Relaxed structures from a DFT study of C on B's site in BN (P63/mmc)

They can include metastable forms and reference structures, such as a clean host or a free molecule. Learned potentials proposed many of the starting structures, and made any amorphous part.

A periodic cell (B47CN48, net moment 1 μB), relaxed in HSE06:
96
Lattice="3.7508 -6.4965 6.5286 -7.5016 0 6.5286 -5.001 -8.662 0" pbc="T T T"
B -3.759 -9.373 1.635
N -6.215 -7.924 1.633
N -3.781 -7.921 1.636
C -4.999 -7.223 1.643
B -2.511 -7.216 1.635
N -4.997 -5.818 1.632
N -2.496 -5.777 1.634
B -3.751 -5.07 1.631
B -1.247 -5.055 1.633
N -3.749 -3.622 1.628
N -1.247 -3.612 1.631
B -2.496 -2.89 1.629
B 0.004 -2.89 1.633
N -2.489 -1.439 1.629
N 0.005 -1.448 1.634
B -1.234 -0.715 1.632
B -3.751 -12.271 4.899
N -5.001 -11.549 4.896
N -2.5 -11.549 4.9
B -7.501 -10.105 4.891
B -5.001 -10.105 4.892
B -2.501 -10.105 4.895
N -8.751 -9.383 4.893
N -6.251 -9.383 4.889
N -3.75 -9.383 4.891
N -1.25 -9.383 4.895
B -8.752 -7.94 4.894
B -6.251 -7.94 4.886
B -3.751 -7.94 4.887
B -1.25 -7.94 4.893
N -7.501 -7.218 4.889
N -5.001 -7.218 4.888
N -2.5 -7.218 4.89
N 0 -7.218 4.896
B -7.501 -5.774 4.89
B -5.001 -5.775 4.886
B -2.501 -5.774 4.891
B 0 -5.774 4.898
N -6.251 -5.052 4.889
N -3.75 -5.052 4.888
N -1.25 -5.052 4.896
N 1.25 -5.052 4.902
B -6.251 -3.609 4.891
B -3.751 -3.609 4.89
B -1.25 -3.609 4.894
N -5.001 -2.887 4.891
N -2.5 -2.887 4.891
B -5.001 -1.443 4.895
B -3.733 -13.714 8.161
N -6.246 -12.275 8.161
N -3.746 -12.274 8.165
B -7.498 -11.552 8.161
B -4.996 -11.553 8.162
B -2.49 -11.567 8.16
N -10.006 -10.094 8.162
N -7.498 -10.108 8.161
N -4.995 -10.11 8.161
N -2.488 -10.121 8.156
B -8.75 -9.385 8.162
B -6.247 -9.386 8.16
B -3.741 -9.393 8.158
B -1.243 -9.391 8.155
N -8.762 -7.943 8.162
N -6.251 -7.942 8.16
N -3.743 -7.947 8.157
N -1.242 -7.947 8.155
B -7.505 -7.221 8.161
B -4.996 -7.223 8.159
B -2.492 -7.224 8.156
B 0.009 -7.223 8.156
N -7.498 -5.778 8.162
N -4.995 -5.778 8.161
N -2.492 -5.779 8.158
N 0.018 -5.78 8.158
B -6.246 -5.055 8.161
B -3.744 -5.054 8.16
B -1.238 -5.057 8.159
N -6.247 -3.61 8.161
N -3.75 -3.608 8.161
B -5 -2.881 8.162
B -7.502 -14.436 11.432
N -8.752 -13.714 11.433
N -6.251 -13.714 11.428
B -8.752 -12.271 11.433
B -6.251 -12.271 11.427
N -7.501 -11.549 11.429
N -5.001 -11.549 11.423
B -7.501 -10.105 11.426
B -5.001 -10.105 11.424
N -6.251 -9.383 11.426
N -3.75 -9.383 11.422
B -6.251 -7.94 11.427
B -3.751 -7.94 11.427
N -5.001 -7.218 11.429
N -2.5 -7.218 11.428
B -5.001 -5.774 11.434

A periodic cell (B47CN48, charge -1), relaxed in HSE06:
96
Lattice="3.7508 -6.4965 6.5286 -7.5016 0 6.5286 -5.001 -8.662 0" pbc="T T T"
B -3.765 -9.349 1.615
N -6.223 -7.923 1.637
B -2.537 -7.223 1.62
N -5.002 -5.808 1.628
N -2.506 -5.774 1.649
B -3.777 -5.073 1.598
B -1.264 -5.054 1.634
N -3.758 -3.613 1.565
N -1.256 -3.607 1.613
B -2.508 -2.883 1.58
B -0.007 -2.875 1.629
N -2.501 -1.436 1.565
N -0.004 -1.44 1.644
B -1.245 -0.69 1.599
N -3.786 -7.92 1.653
C -5.009 -7.212 2.096
B -3.751 -12.27 4.889
N -5.002 -11.548 4.89
N -2.502 -11.548 4.885
B -7.499 -10.103 4.886
B -5.002 -10.103 4.911
B -2.504 -10.104 4.899
N -8.751 -9.383 4.883
N -6.251 -9.382 4.923
N -3.752 -9.382 4.931
N -1.251 -9.383 4.888
B -8.748 -7.938 4.894
B -1.254 -7.939 4.894
N -7.499 -7.218 4.922
N -2.503 -7.218 4.926
N -0.001 -7.218 4.88
B -7.498 -5.777 4.902
B -2.503 -5.776 4.903
B 0 -5.774 4.886
N -6.249 -5.055 4.913
N -3.752 -5.055 4.911
N -1.251 -5.052 4.886
N 1.25 -5.052 4.888
B -6.25 -3.614 4.885
B -3.751 -3.613 4.88
B -1.25 -3.609 4.881
N -5 -2.888 4.877
N -2.501 -2.887 4.873
B -5.001 -1.444 4.879
B -6.241 -7.935 4.973
B -3.761 -7.935 4.982
B -5.001 -5.788 4.961
N -5 -7.22 5.13
B -3.72 -13.723 8.138
B -2.478 -11.572 8.137
B -7.5 -11.55 8.149
N -10.01 -10.094 8.12
N -7.503 -10.106 8.15
N -2.495 -10.114 8.111
B -8.758 -9.381 8.133
B -3.743 -9.392 8.144
B -1.251 -9.386 8.106
N -8.766 -7.941 8.13
N -1.253 -7.939 8.117
B -2.501 -7.219 8.142
B 0.001 -7.217 8.104
N -2.499 -5.773 8.148
N 0.009 -5.776 8.107
B -1.24 -5.056 8.134
N -3.754 -3.605 8.148
B -5.007 -2.875 8.141
N -6.25 -12.272 8.151
N -3.748 -12.273 8.185
B -4.991 -11.556 8.167
N -5 -10.108 8.162
B -6.251 -9.385 8.16
N -6.258 -7.941 8.169
N -3.751 -7.944 8.16
B -7.515 -7.22 8.156
B -5.003 -7.22 8.161
N -7.506 -5.774 8.167
N -5.002 -5.774 8.173
B -6.256 -5.05 8.165
B -3.751 -5.051 8.159
N -6.255 -3.606 8.155
B -7.502 -14.435 11.427
N -8.751 -13.714 11.413
N -6.249 -13.714 11.412
B -8.753 -12.272 11.426
B -6.251 -12.271 11.413
N -7.501 -11.549 11.41
N -5 -11.549 11.413
B -7.503 -10.106 11.412
B -5 -10.107 11.409
N -6.251 -9.384 11.406
N -3.749 -9.385 11.405
B -6.251 -7.939 11.41
B -3.75 -7.941 11.409
N -5 -7.219 11.412
N -2.5 -7.219 11.411
B -4.999 -5.773 11.43

A periodic cell (B47CN48, charge +1), relaxed in DD-RSH-CAM:
96
Lattice="3.7508 -6.4965 6.5286 -7.5016 0 6.5286 -5.001 -8.662 0" pbc="T T T"
B -3.776 -9.387 1.632
N -6.184 -7.9 1.631
N -3.824 -7.899 1.632
C -5.003 -7.219 1.632
B -2.511 -7.195 1.632
N -5.004 -5.856 1.632
N -2.501 -5.771 1.632
B -3.737 -5.068 1.632
B -1.239 -5.048 1.633
N -3.754 -3.629 1.633
N -1.253 -3.609 1.633
B -2.498 -2.89 1.633
B 0 -2.898 1.633
N -2.488 -1.432 1.633
N -0.004 -1.444 1.632
B -1.233 -0.729 1.633
B -3.751 -12.271 4.894
N -5.001 -11.549 4.895
N -2.5 -11.549 4.897
B -7.502 -10.106 4.895
B -5.001 -10.106 4.898
B -2.5 -10.105 4.896
N -8.751 -9.384 4.895
N -6.251 -9.383 4.893
N -3.75 -9.383 4.894
N -1.25 -9.384 4.896
B -8.752 -7.941 4.895
B -6.252 -7.94 4.902
B -3.75 -7.94 4.903
B -1.25 -7.94 4.896
N -7.501 -7.218 4.894
N -5.001 -7.218 4.895
N -2.501 -7.218 4.894
N 0 -7.218 4.895
B -7.502 -5.774 4.897
B -5.001 -5.774 4.901
B -2.5 -5.774 4.898
B -0.001 -5.775 4.894
N -6.251 -5.052 4.893
N -3.751 -5.053 4.892
N -1.25 -5.053 4.894
N 1.251 -5.053 4.897
B -6.251 -3.608 4.895
B -3.751 -3.608 4.895
B -1.251 -3.609 4.895
N -5.001 -2.887 4.894
N -2.5 -2.887 4.893
B -5.001 -1.444 4.894
B -3.747 -13.693 8.162
N -6.256 -12.267 8.161
N -3.753 -12.27 8.16
B -2.517 -11.564 8.161
B -7.511 -11.543 8.161
B -5.016 -11.542 8.16
N -10.025 -10.085 8.161
N -7.516 -10.097 8.161
N -5.006 -10.105 8.16
N -2.493 -10.129 8.161
B -8.765 -9.376 8.161
B -6.26 -9.379 8.161
B -3.752 -9.391 8.161
B -1.248 -9.391 8.162
N -8.782 -7.931 8.161
N -6.262 -7.938 8.161
N -3.749 -7.947 8.161
N -1.243 -7.947 8.162
B -7.512 -7.215 8.161
B -5.003 -7.221 8.162
B -2.498 -7.221 8.162
B 0.004 -7.217 8.162
N -7.503 -5.773 8.162
N -4.998 -5.776 8.162
N -2.492 -5.775 8.162
N 0.024 -5.771 8.161
B -6.246 -5.054 8.162
B -3.748 -5.051 8.162
B -1.244 -5.048 8.161
N -6.255 -3.607 8.162
N -3.759 -3.603 8.162
B -5.009 -2.881 8.162
B -7.501 -14.437 11.417
N -8.752 -13.715 11.424
N -6.251 -13.715 11.425
B -8.752 -12.271 11.418
B -6.251 -12.271 11.422
N -7.501 -11.55 11.427
N -5.001 -11.549 11.424
B -7.501 -10.105 11.424
B -5.001 -10.105 11.423
N -6.251 -9.384 11.425
N -3.751 -9.383 11.424
B -6.252 -7.941 11.422
B -3.751 -7.941 11.42
N -5.001 -7.218 11.426
N -2.5 -7.218 11.425
B -5.002 -5.775 11.416

A periodic cell (B47CN48, net moment 1 μB), relaxed in DD-RSH-CAM:
96
Lattice="3.7508 -6.4965 6.5286 -7.5016 0 6.5286 -5.001 -8.662 0" pbc="T T T"
B -3.76 -9.372 1.635
N -6.216 -7.924 1.633
N -3.78 -7.921 1.636
C -4.999 -7.223 1.645
B -2.512 -7.215 1.635
N -4.997 -5.818 1.632
N -2.496 -5.777 1.634
B -3.751 -5.072 1.631
B -1.246 -5.055 1.633
N -3.749 -3.623 1.629
N -1.247 -3.612 1.631
B -2.496 -2.89 1.63
B 0.004 -2.89 1.633
N -2.488 -1.439 1.629
N 0.005 -1.448 1.634
B -1.233 -0.714 1.632
B -3.751 -12.271 4.899
N -5.001 -11.549 4.895
N -2.5 -11.549 4.899
B -7.501 -10.105 4.891
B -5.001 -10.105 4.892
B -2.501 -10.105 4.895
N -8.751 -9.383 4.893
N -6.251 -9.383 4.89
N -3.75 -9.383 4.891
N -1.25 -9.383 4.895
B -8.752 -7.94 4.894
B -6.251 -7.939 4.887
B -3.751 -7.939 4.887
B -1.25 -7.94 4.893
N -7.501 -7.218 4.89
N -5.001 -7.218 4.89
N -2.5 -7.218 4.89
N 0 -7.218 4.896
B -7.501 -5.774 4.891
B -5.001 -5.775 4.886
B -2.501 -5.774 4.891
B 0 -5.774 4.898
N -6.251 -5.052 4.889
N -3.75 -5.052 4.889
N -1.25 -5.052 4.895
N 1.25 -5.052 4.901
B -6.251 -3.609 4.891
B -3.751 -3.609 4.89
B -1.25 -3.609 4.894
N -5.001 -2.887 4.891
N -2.5 -2.887 4.891
B -5.001 -1.443 4.895
B -3.733 -13.713 8.161
N -6.246 -12.275 8.161
N -3.747 -12.274 8.164
B -7.498 -11.551 8.161
B -4.997 -11.552 8.162
B -2.491 -11.568 8.16
N -10.007 -10.094 8.162
N -7.499 -10.107 8.161
N -4.996 -10.109 8.161
N -2.488 -10.121 8.157
B -8.751 -9.384 8.162
B -6.247 -9.385 8.161
B -3.742 -9.393 8.158
B -1.243 -9.392 8.156
N -8.762 -7.942 8.162
N -6.251 -7.942 8.16
N -3.743 -7.947 8.157
N -1.241 -7.947 8.155
B -7.505 -7.221 8.162
B -4.996 -7.223 8.159
B -2.491 -7.224 8.157
B 0.01 -7.222 8.157
N -7.498 -5.778 8.162
N -4.995 -5.778 8.16
N -2.492 -5.78 8.158
N 0.018 -5.78 8.158
B -6.246 -5.055 8.161
B -3.744 -5.054 8.16
B -1.239 -5.057 8.159
N -6.246 -3.61 8.161
N -3.75 -3.608 8.161
B -5.001 -2.881 8.162
B -7.502 -14.436 11.431
N -8.752 -13.714 11.431
N -6.251 -13.714 11.427
B -8.752 -12.271 11.432
B -6.251 -12.271 11.427
N -7.501 -11.549 11.429
N -5.001 -11.549 11.423
B -7.501 -10.105 11.426
B -5.001 -10.105 11.423
N -6.251 -9.383 11.426
N -3.75 -9.383 11.423
B -6.251 -7.94 11.426
B -3.751 -7.939 11.427
N -5.001 -7.218 11.429
N -2.5 -7.218 11.427
B -5.001 -5.774 11.433

A periodic cell (B47CN48, charge -1), relaxed in DD-RSH-CAM:
96
Lattice="3.7508 -6.4965 6.5286 -7.5016 0 6.5286 -5.001 -8.662 0" pbc="T T T"
B -3.765 -9.349 1.613
N -6.224 -7.923 1.625
N -3.784 -7.921 1.639
B -2.537 -7.223 1.618
N -5.003 -5.807 1.619
N -2.506 -5.774 1.645
B -3.777 -5.074 1.599
B -1.264 -5.054 1.633
N -3.758 -3.613 1.571
N -1.256 -3.607 1.614
B -2.508 -2.883 1.584
B -0.007 -2.875 1.629
N -2.501 -1.436 1.571
N -0.004 -1.44 1.641
B -1.245 -0.689 1.599
C -5.008 -7.214 2.095
B -3.751 -12.27 4.89
N -5.002 -11.548 4.892
N -2.502 -11.548 4.886
B -7.499 -10.103 4.891
B -5.002 -10.103 4.912
B -2.504 -10.104 4.901
N -8.751 -9.383 4.886
N -6.25 -9.382 4.924
N -3.752 -9.382 4.93
N -1.251 -9.383 4.891
B -8.748 -7.938 4.896
B -1.254 -7.939 4.896
N -7.499 -7.218 4.922
N -2.502 -7.218 4.926
N -0.001 -7.218 4.882
B -7.498 -5.777 4.903
B -2.503 -5.776 4.904
B 0 -5.774 4.887
N -6.249 -5.055 4.915
N -3.751 -5.054 4.914
N -1.25 -5.052 4.888
N 1.25 -5.052 4.886
B -6.25 -3.614 4.888
B -3.751 -3.613 4.885
B -1.25 -3.609 4.884
N -5 -2.888 4.882
N -2.5 -2.887 4.878
B -5.001 -1.444 4.883
B -6.241 -7.934 4.968
B -3.761 -7.935 4.974
B -5.001 -5.788 4.958
N -5 -7.219 5.12
B -3.72 -13.723 8.136
B -2.477 -11.572 8.135
N -10.01 -10.095 8.124
N -2.495 -10.113 8.115
B -8.758 -9.381 8.136
B -3.744 -9.392 8.143
B -1.25 -9.387 8.11
N -8.766 -7.941 8.133
N -1.253 -7.94 8.12
B -2.501 -7.219 8.141
B 0.002 -7.217 8.108
N -2.499 -5.773 8.147
N 0.009 -5.776 8.111
B -1.24 -5.056 8.136
N -3.754 -3.605 8.148
B -5.007 -2.876 8.143
N -6.25 -12.272 8.151
N -3.748 -12.273 8.179
B -4.991 -11.556 8.165
B -7.501 -11.549 8.15
N -7.502 -10.106 8.15
N -5 -10.108 8.16
B -6.251 -9.385 8.159
N -6.258 -7.94 8.166
N -3.751 -7.944 8.157
B -7.515 -7.22 8.155
B -5.003 -7.22 8.156
N -7.506 -5.774 8.165
N -5.003 -5.774 8.169
B -3.752 -5.051 8.157
B -6.256 -5.05 8.164
N -6.255 -3.605 8.155
B -7.502 -14.435 11.424
N -8.751 -13.714 11.408
N -6.25 -13.714 11.412
B -8.753 -12.272 11.425
B -6.251 -12.271 11.414
N -7.501 -11.549 11.41
N -5 -11.549 11.414
B -7.503 -10.106 11.414
B -5 -10.107 11.41
N -6.251 -9.384 11.408
N -3.749 -9.385 11.407
B -6.251 -7.939 11.412
B -3.75 -7.94 11.41
N -5 -7.219 11.411
N -2.5 -7.219 11.41
B -4.999 -5.773 11.426
